Computed properties of Sc2InGa3N6 (Cm)

The starting structure is that of ScN (Fm-3m), with 1/2 of the Sc replaced by Ga and 1/6 of the Sc replaced by In in one ordered arrangement.

Method
Our DFT code relaxed the cell in PBE, with our DFT code's soft PAW datasets, plane waves to 420 eV, Gaussian smearing of 0.02 eV. That geometry also served for the hybrid PBE0+D3(BJ) (our DFT code).

Computing times, on virtual CPUs of a shared Intel Xeon (Granite Rapids) server
Method | k-points | One run
PBE (our DFT code) | 6×6×4 | 99 s on 1 CPU
r2SCAN (our DFT code) | 6×6×4 | 1.7 min on 6 CPUs
PBE0+D3(BJ) (our DFT code) | 4×4×2 | 5.4 min on 1 CPU
One run is the wall time to compute the 12-atom cell from scratch, at fixed geometry with those k-points, plus any analysis of its bands, orbitals and charges, which differs between methods.

A machine-learned potential finds that this structure, once disturbed, distorts and gains at least 162 meV per atom. The PBE0+D3(BJ) k-mesh misses a band edge, which was reached by a step of 0.19 eV along the PBE bands.

Structure
data_Sc2InGa3N6
_symmetry_space_group_name_H-M 'Cm'
_symmetry_Int_Tables_number 8
_cell_length_a 9.616
_cell_length_b 4.466
_cell_length_c 6.514
_cell_angle_alpha 90
_cell_angle_beta 98.21
_cell_angle_gamma 90
loop_
_atom_site_label
_atom_site_fract_x
_atom_site_fract_y
_atom_site_fract_z
N1 0.1567 0 0.8144
N2 0.8208 0 0.6351
N3 0.4933 0 0.4503
N4 0.1609 0 0.348
N5 0.7991 0 0.1347
N6 0.4867 0 0.9506
Sc1 0.3429 0 0.6647
Sc2 0.3385 0 0.1746
Ga1 0.6801 0 0.8602
Ga2 0.0213 0 0.5483
Ga3 0.6851 0 0.3737
In1 0.0145 0 0.0454

Properties
Band gap (eV): PBE gives 1.14, PBE0+D3(BJ) gives 2.88
Formation energy (eV/atom): PBE gives −0.516
Volume per atom (Å³): PBE gives 11.54
Harmonic-mean electron mass (m_e): PBE gives 0.164

In PBE the gap is indirect; the valence edge is mainly N p; the conduction edge is mainly N s and Ga s. Local-orbital PBE in the program SIESTA disagrees on the formation energy, giving −0.747 eV/atom.

Stability
At 0 K, PBE finds it unstable, with imaginary vibration at the zone centre (down to 153i cm⁻¹).